Orthorhombic La2IrPd from first principles

This crystal was modelled from La2RuPd (Amm2) by replacing Ru by Ir.

Method
Structure relaxed by r2SCAN in our DFT code. Relaxed separately: PBEsol (our DFT code).

Computing times, on virtual CPUs of a shared Intel Xeon server
Method | k-points | One run
r2SCAN (our DFT code) | 8×10×10 | 3.6 min on 1 CPU
PBEsol (our DFT code) | 8×10×10 | 2.5 min on 1 CPU
OFR2 (VASP) | 8×10×10 | not given
r2SCAN+D3(BJ) (our DFT code) | 8×10×10 | 2.1 min on 1 CPU
HSE06 (our DFT code) | 7×8×8 | 2.8 min on 4 CPUs
HISS (our DFT code) | 7×8×8 | 2.8 min on 4 CPUs
One run is the wall time to compute the 4-atom cell from scratch, at fixed geometry with those k-points, plus any analysis of its bands, orbitals and charges, which differs between methods.

The plasma energy is the unscreened one, from the bands' slopes on the Fermi surface, which was sampled on a fine grid of its own, and not on the k-mesh. It is not the plasmon's energy, which is shifted by transitions between bands. Among metals that have been measured, Drude fits to optical data mostly come within 10% of such values for simple and noble metals. They are up to about 40% lower for transition metals and their compounds, and lower still for strongly correlated ones. The mean over directions is a root mean square. Spin-orbit coupling can matter with Ir: in tests on metals with 5d elements, it lowered the plasma energy by 5% typically and 17% at most. The resistivity is only the part that phonons cause in a perfect, ordered crystal, by the Boltzmann equation with harmonic phonons and no thermal expansion. In tests, half of 74 compounds measured 1.1 to 2 times r2SCAN's value, or 1.2 to 2.1 times PBEsol's, in part from their defects. A quarter measured more, carbides often several times as much, and a few about a third less than was computed. Spin-orbit coupling is left out, and can matter with Ir: in tests with Ta, W, Re, Ir and Pt, leaving it out put the resistivity 4 to 36% low. The mean over directions is the inverse of the mean conductivity, and is near a polycrystal's value.

Properties
Property | Method and value
Formation energy (eV/atom) | r2SCAN gives −0.832, PBEsol gives −0.712
Volume per atom (Å³) | r2SCAN gives 24.58, PBEsol gives 23.60
Resistivity from phonons at 300 K (mean over directions), in μΩ cm | r2SCAN gives 24.0, PBEsol gives 21.5
Drude plasma energy (mean over directions), in eV | r2SCAN gives 4.42, PBEsol gives 4.48

It has no band gap in r2SCAN. It has none in HSE06 or HISS either.

Stability
At 0 K, r2SCAN finds no imaginary vibration in a supercell of 192 atoms.

Structure
The crystal is orthorhombic (Amm2). Its primitive cell in POSCAR format:
La2IrPd
1.0
4.4607 0 0
0 1.9956 5.5221
0 -1.9956 5.5221
Ir Pd La
1 1 2
Direct
0 0.2561 0.2561
0.5 0.4344 0.4344
0 0.9886 0.9886
0.5 0.7143 0.7143